Orthorhombic Hf2ZrTi3Nb3Ga3 from first principles

This crystal was built from HfTiNbSn (P4mm) by replacing Sn by Ga, then replacing 33.3% of the Hf by Zr in an ordered pattern.

r2SCAN: meta-GGA DFT (our DFT code), gave the structure
HSE06: hybrid DFT (our DFT code), relaxed for itself
PBEsol: plane-wave DFT (our DFT code), relaxed for itself
PET-OMAD-S: machine-learned potential, relaxed for itself

Computing times, on virtual CPUs of a shared AMD EPYC server
Method | k-points | One run
r2SCAN (our DFT code) | 7×5×7 | 3 min on 1 CPU
PBEsol (our DFT code) | 7×5×7 | 1.9 min on 1 CPU
LAK (VASP) | 7×5×7 | not given
HSE06 (our DFT code) | 7×5×7 | 2.2 min on 12 CPUs
PET-OMAD-S | n/a | under 1 s on 1 CPU
PBEsol+DMFT (w2dynamics) | 8×6×8 | not given
One run is the wall time to compute the 12-atom cell from scratch, at fixed geometry with those k-points, plus any analysis of its bands, orbitals and charges, which differs between methods. DMFT's k-points and times are for primitive cells, which can have fewer atoms, and one run covers its bands and all the iterations of its loop.

HSE06 tends to make a metal's bands too wide and its moments too large, so a GGA is often nearer to measurement. The density of states is a broadened average over interpolated bands, and can be 20% or more from the value at the Fermi level itself.

data_Hf2ZrTi3Nb3Ga3
_symmetry_space_group_name_H-M 'Cmm2'
_symmetry_Int_Tables_number 35
_cell_length_a 4.768
_cell_length_b 14.293
_cell_length_c 6.327
_cell_angle_alpha 90
_cell_angle_beta 90
_cell_angle_gamma 90
loop_
_atom_site_label
_atom_site_fract_x
_atom_site_fract_y
_atom_site_fract_z
Ti1 0 0 0.4863
Ti2 0 0.3338 0.4863
Nb1 0 0.5 0.2512
Nb2 0 0.1671 0.2518
Ga1 0 0.5 0.715
Ga2 0 0.1674 0.7144
Zr1 0 0 0.9833
Hf1 0 0.3325 0.9849

Property | r2SCAN | HSE06 | PBEsol | PET-OMAD-S
Formation energy (eV/atom) | −0.279 | −0.260 | −0.280 | −0.282
Volume per atom (Å³) | 17.97 | 18.08 | 17.44 | 17.45
Bulk modulus (GPa) | n/a | n/a | 130 | 116
Density of states within 0.4 eV of E_F (states/eV per atom) | 1.01 | 0.82 | 1.03 | n/a
Shear modulus (GPa) | n/a | n/a | 45 | 26
Debye temperature from elasticity (K) | n/a | n/a | 295 | 224

It has no band gap in r2SCAN. It has none in HSE06 either. Dynamical mean-field theory (PBEsol+DMFT in w2dynamics; U = 3 eV and J = 0.48 eV on Nb d; U = 3.7 eV and J = 0.57 eV on Ti d) describes the paramagnet at 600 K. Such results depend on U and J. The paramagnet is a Fermi liquid. It has a mass enhancement of 1.1 and no large unscreened d moment.

At 0 K, r2SCAN finds no imaginary vibration at the zone centre.